Relaxed structures: WMoSeTe3

One point defect at a time was put into WMoSeTe3: Se-on-Mo antisite; Mo-on-Te antisite (site 2 of 3); Te vacancy (site 3 of 3). The perfect cell has 24 atoms. Its lattice was held, and the atoms relaxed.

A neutral Se-on-Mo antisite in WMoSeTe3 (P3m1), 24-atom cell, spin-polarized, relaxed in rev-vdW-DF2 (VASP):
{"group": "P3m1", "cell": {"a": 6.955, "c": 13.819}, "sites": [["Mo", "3d", 0.5012, 0.0023, 0.2439], ["Se", "1a", 0, 0, 0.1921], ["Se", "1b", "1/3", "2/3", 0.1308], ["Se", "3d", 0.3696, 0.1848, 0.1176], ["Te", "1a", 0, 0, 0.6227], ["Te", "1a", 0, 0, 0.8893], ["Te", "1b", "1/3", "2/3", 0.3762], ["Te", "3d", 0.0001, 0.5, 0.6221], ["Te", "3d", 0.0009, 0.5005, 0.8891], ["Te", "3d", 0.3416, 0.1708, 0.3827], ["W", "1b", "1/3", "2/3", 0.7554], ["W", "3d", 0.3339, 0.1669, 0.7558]]}

A neutral Mo-on-Te antisite (site 2 of 3) in WMoSeTe3 (P3m1), 24-atom cell, relaxed in rev-vdW-DF2 (VASP):
{"group": "P3m1", "cell": {"a": 6.955, "c": 13.819}, "sites": [["Mo", "1b", "1/3", "2/3", 0.2372], ["Mo", "1b", "1/3", "2/3", 0.8935], ["Mo", "3d", 0.3358, 0.1679, 0.2347], ["Se", "1c", "2/3", "1/3", 0.1186], ["Se", "3d", 0.1686, 0.3372, 0.1195], ["Te", "1b", "1/3", "2/3", 0.6078], ["Te", "1c", "2/3", "1/3", 0.3703], ["Te", "3d", 0.1655, 0.331, 0.3696], ["Te", "3d", 0.3281, 0.164, 0.6281], ["Te", "3d", 0.3334, 0.1667, 0.8903], ["W", "1c", "2/3", "1/3", 0.7578], ["W", "3d", 0.1898, 0.3795, 0.7626]]}
